Relaxed structures: Y6Au5Sn

One point defect at a time was put into Y6Au5Sn: Y vacancy (next to 7 Au, 1 Sn and 6 Y); Sn-on-Au antisite (site 2 of 3); Y interstitial. The perfect cell has 36 atoms. Its lattice was held, and the atoms relaxed.

Y6Au5Sn (Cmmm), relaxed in r2SCAN+SOC:
{"group": "Cmmm", "cell": {"a": 5.08, "b": 15.29, "c": 7.277}, "sites": [["Au", "2b", 0, 0.5, 0], ["Au", "4i", 0, 0.1674, 0], ["Au", "4j", 0, 0.1609, 0.5], ["Sn", "2c", 0, 0.5, 0.5], ["Y", "4k", 0, 0, 0.2401], ["Y", "8n", 0, 0.3293, 0.2466]]}

A neutral Y vacancy (next to 7 Au, 1 Sn and 6 Y) in Y6Au5Sn (Cmmm), 36-atom cell, relaxed in r2SCAN:
35
Lattice="5.0965 0 -7.2797 -7.6448 -7.6637 0 -7.6448 7.6637 0" pbc="T T T"
Au -2.673 -5.177 -7.209
Au 2.576 0.227 -7.093
Au -4.917 2.514 -7.135
Au -2.579 0.33 -7.036
Y -2.491 -2.571 -5.683
Y -5.266 -0.238 -5.62
Y -5.332 -4.785 -5.527
Y -10.088 -0.18 -5.507
Y 0.022 -0.114 -5.48
Y -7.676 2.65 -5.461
Y -2.291 2.902 -5.428
Y -5.149 5.001 -5.396
Au -2.769 -5.128 -3.951
Au -5.003 2.275 -3.942
Sn -2.649 0.004 -3.742
Au -4.836 -2.49 -3.567
Sn -12.709 -0.041 -3.617
Sn -7.612 0.053 -3.65
Au 0.022 2.24 -3.557
Au -7.435 5.16 -3.362
Au -2.937 5.211 -3.32
Y -7.669 -2.725 -2.294
Y -2.503 -2.729 -1.883
Y -5.102 -5.04 -1.849
Y -10.104 0.135 -1.77
Y -7.502 2.63 -1.773
Y -2.667 2.561 -1.813
Y -5.139 -0.13 -1.715
Y -0.09 -0.019 -1.713
Y -5.087 5.175 -1.167
Au -9.823 -2.537 -0.29
Au -5.071 -2.649 -0.117
Au -12.793 0.353 -0.099
Au -5.106 2.3 -0.077
Au -7.93 5.114 -0.065

A neutral Y vacancy (next to 7 Au, 1 Sn and 6 Y) in Y6Au5Sn (Cmmm), 36-atom cell, relaxed in PBEsol:
35
Lattice="5.0318 0 -7.2121 -7.5477 -7.5885 0 -7.5477 7.5885 0" pbc="T T T"
Au -2.648 -5.129 -7.129
Au 2.558 0.209 -7.009
Au -2.548 0.325 -6.97
Au -4.845 2.488 -7.044
Y -2.453 -2.554 -5.594
Y -5.206 -0.245 -5.592
Y -5.266 -4.739 -5.466
Y -9.943 -0.199 -5.465
Y 0.021 -0.116 -5.432
Y -7.573 2.614 -5.423
Y -2.257 2.883 -5.367
Y -5.085 4.95 -5.324
Au -2.709 -5.13 -3.913
Au -4.947 2.223 -3.886
Sn -2.629 0.026 -3.726
Sn -12.539 -0.02 -3.594
Sn -7.501 0.036 -3.623
Au -4.791 -2.433 -3.546
Au 0.021 2.212 -3.514
Au -7.379 5.136 -3.357
Au -2.874 5.182 -3.292
Y -7.553 -2.696 -2.223
Y -2.49 -2.676 -1.853
Y -5.024 -4.983 -1.843
Y -9.97 0.138 -1.756
Y -2.628 2.536 -1.798
Y -7.427 2.608 -1.78
Y -5.067 -0.11 -1.694
Y -0.095 -0.019 -1.703
Y -5.027 5.124 -1.2
Au -9.701 -2.524 -0.277
Au -5.026 -2.621 -0.118
Au -12.632 0.345 -0.125
Au -5.05 2.285 -0.072
Au -7.827 5.05 -0.072

A neutral Sn-on-Au antisite (site 2 of 3) in Y6Au5Sn (Cmmm), 36-atom cell, relaxed in r2SCAN:
36
Lattice="5.0965 0 -7.2797 -7.6448 -7.6637 0 -7.6448 7.6637 0" pbc="T T T"
Au -2.558 0.039 -7.27
Au -5.079 2.543 -7.275
Au -2.523 5.103 -7.273
Y -5.038 -5.046 -5.456
Y -2.552 -2.609 -5.492
Y -0.002 -0.075 -5.476
Y -10.188 0.001 -5.524
Y -5.1 -0.011 -5.537
Y -7.652 2.615 -5.506
Y -5.094 5.069 -5.507
Y -7.646 -2.577 -5.437
Y -2.604 2.626 -5.438
Au -5.092 -2.558 -3.655
Au -5.143 2.547 -3.712
Sn -5.097 -7.638 -3.646
Au -7.598 -5.117 -3.568
Au -10.193 -2.506 -3.64
Sn -7.644 0.026 -3.633
Sn -2.548 0.003 -3.64
Au -10.193 2.528 -3.64
Au -7.649 5.105 -3.625
Y -5.089 -5.049 -1.774
Y -7.647 -2.594 -1.772
Y -2.545 -2.609 -1.788
Y -5.094 -0.075 -1.804
Y -10.198 0.001 -1.756
Y -7.703 2.618 -1.824
Y -2.493 2.626 -1.842
Y -5.096 5.087 -1.843
Y 0.004 -0.011 -1.742
Au -7.662 -5.12 -0.004
Au -10.218 -2.56 -0.007
Au -5.097 -2.543 0
Au -12.741 -0.041 0
Au -2.539 0.039 -0.009
Sn -5.097 2.496 0

A neutral Sn-on-Au antisite (site 2 of 3) in Y6Au5Sn (Cmmm), 36-atom cell, relaxed in PBEsol:
36
Lattice="5.0318 0 -7.2121 -7.5477 -7.5885 0 -7.5477 7.5885 0" pbc="T T T"
Au -2.512 -5.052 -7.201
Au -2.507 0.112 -7.201
Au -2.471 5.023 -7.206
Y -10.063 -0.005 -5.49
Y -5.033 -0.013 -5.493
Y -4.971 -4.984 -5.392
Y -7.549 -2.551 -5.379
Y -2.518 -2.579 -5.441
Y 0.001 -0.084 -5.448
Y -7.542 2.585 -5.437
Y -2.583 2.609 -5.377
Y -5.028 5.017 -5.446
Sn -5.029 -7.565 -3.614
Au -5.017 -2.454 -3.619
Au -0.015 -2.454 -3.593
Au -10.064 -2.396 -3.606
Sn -7.55 0.023 -3.598
Sn -2.516 0.002 -3.606
Au -10.064 2.411 -3.606
Au -5.057 2.401 -3.574
Au 0.025 2.401 -3.638
Y -5.038 -5.003 -1.775
Y -7.551 -2.571 -1.766
Y -2.514 -2.579 -1.772
Y -5.032 -0.084 -1.764
Y -7.609 2.605 -1.82
Y -2.449 2.609 -1.835
Y -5.03 5.038 -1.833
Y -10.065 -0.005 -1.722
Y 0.002 -0.013 -1.719
Au -10.109 -2.565 -0.006
Au -5.032 -2.569 0
Au -12.58 -0.031 0
Au -2.524 0.112 -0.011
Au -10.068 2.536 -0.011
Sn -5.032 2.484 0

A neutral Y interstitial in Y6Au5Sn (Cmmm), 36-atom cell, relaxed in r2SCAN:
37
Lattice="5.0965 0 -7.2797 -7.6448 -7.6637 0 -7.6448 7.6637 0" pbc="T T T"
Au 2.247 0 -6.945
Au -2.465 0 -6.719
Y -4.958 -5.014 -5.617
Y -5.227 0 -5.552
Y -4.958 5.014 -5.617
Y -7.712 -2.573 -5.51
Y -10.198 0 -5.539
Y -7.712 2.573 -5.51
Y -0.205 -1.399 -5.325
Y -0.205 1.399 -5.325
Y -3.035 -2.794 -5.234
Y -3.035 2.794 -5.234
Sn 2.3 0 -3.921
Sn -2.576 0 -3.724
Au -9.989 -2.471 -3.473
Sn -7.655 0 -3.528
Au -9.989 2.471 -3.473
Au -5.399 -2.452 -3.42
Au -5.399 2.452 -3.42
Au -7.68 -4.495 -3.243
Au -7.68 4.495 -3.243
Y -5.128 -5.171 -2.042
Y -5.128 5.171 -2.042
Y -2.504 -2.595 -1.807
Y -10.332 0 -1.834
Y -0.123 0 -1.807
Y -2.504 2.595 -1.807
Y -5.036 0 -1.612
Y -7.689 -2.348 -1.351
Y -7.689 2.348 -1.351
Au -4.948 -2.917 -0.339
Au -4.948 2.917 -0.339
Au -7.57 -5.161 -0.117
Au -10.424 -2.478 -0.103
Au -12.863 0 -0.135
Au -10.424 2.478 -0.103
Au -7.57 5.161 -0.117

A neutral Y interstitial in Y6Au5Sn (Cmmm), 36-atom cell, relaxed in PBEsol:
37
Lattice="5.0318 0 -7.2121 -7.5477 -7.5885 0 -7.5477 7.5885 0" pbc="T T T"
Au 2.267 0 -6.898
Au -2.445 0 -6.659
Y -4.895 -4.951 -5.561
Y -4.895 4.951 -5.561
Y -7.61 -2.54 -5.452
Y -10.065 0 -5.492
Y -5.161 0 -5.503
Y -7.61 2.54 -5.452
Y -0.199 -1.381 -5.27
Y -0.199 1.381 -5.27
Y -2.98 -2.783 -5.188
Y -2.98 2.783 -5.188
Sn 2.279 0 -3.893
Sn -2.566 0 -3.697
Sn -7.55 0 -3.494
Au -9.851 -2.427 -3.446
Au -5.331 -2.405 -3.38
Au -9.851 2.427 -3.446
Au -5.331 2.405 -3.38
Au -7.588 -4.446 -3.204
Au -7.588 4.446 -3.204
Y -5.055 -5.129 -2.035
Y -5.055 5.129 -2.035
Y -2.486 -2.554 -1.79
Y -10.195 0 -1.809
Y -0.13 0 -1.812
Y -2.486 2.554 -1.79
Y -4.987 0 -1.565
Y -7.602 -2.315 -1.336
Y -7.602 2.315 -1.336
Au -4.909 -2.905 -0.329
Au -4.909 2.905 -0.329
Au -7.454 -5.107 -0.125
Au -10.306 -2.466 -0.103
Au -12.705 0 -0.135
Au -10.306 2.466 -0.103
Au -7.454 5.107 -0.125

A neutral Y interstitial in Y6Au5Sn (Cmmm), 36-atom cell, relaxed in r2SCAN+SOC:
37
Lattice="5.0797 0 -7.2767 -7.6195 -7.6448 0 -7.6195 7.6448 0" pbc="T T T"
Au 2.239 0 -6.934
Au -2.454 0 -6.691
Y -4.938 -4.997 -5.63
Y -5.21 0 -5.553
Y -4.938 4.997 -5.63
Y -7.687 -2.557 -5.515
Y -10.162 0 -5.537
Y -7.687 2.557 -5.515
Y -0.199 -1.399 -5.323
Y -0.199 1.399 -5.323
Y -3.027 -2.789 -5.215
Y -3.027 2.789 -5.215
Sn 2.295 0 -3.932
Sn -2.564 0 -3.724
Au -9.94 -2.458 -3.459
Sn -7.627 0 -3.518
Au -9.94 2.458 -3.459
Au -5.394 -2.435 -3.407
Au -5.394 2.435 -3.407
Au -7.665 -4.461 -3.254
Au -7.665 4.461 -3.254
Y -5.112 -5.153 -2.06
Y -5.112 5.153 -2.06
Y -2.495 -2.587 -1.807
Y -10.302 0 -1.828
Y -0.115 0 -1.808
Y -2.495 2.587 -1.807
Y -5.02 0 -1.6
Y -7.665 -2.339 -1.328
Y -7.665 2.339 -1.328
Au -4.925 -2.921 -0.334
Au -4.925 2.921 -0.334
Au -12.824 0 -0.152
Au -7.54 -5.15 -0.131
Au -10.403 -2.477 -0.113
Au -10.403 2.477 -0.113
Au -7.54 5.15 -0.131
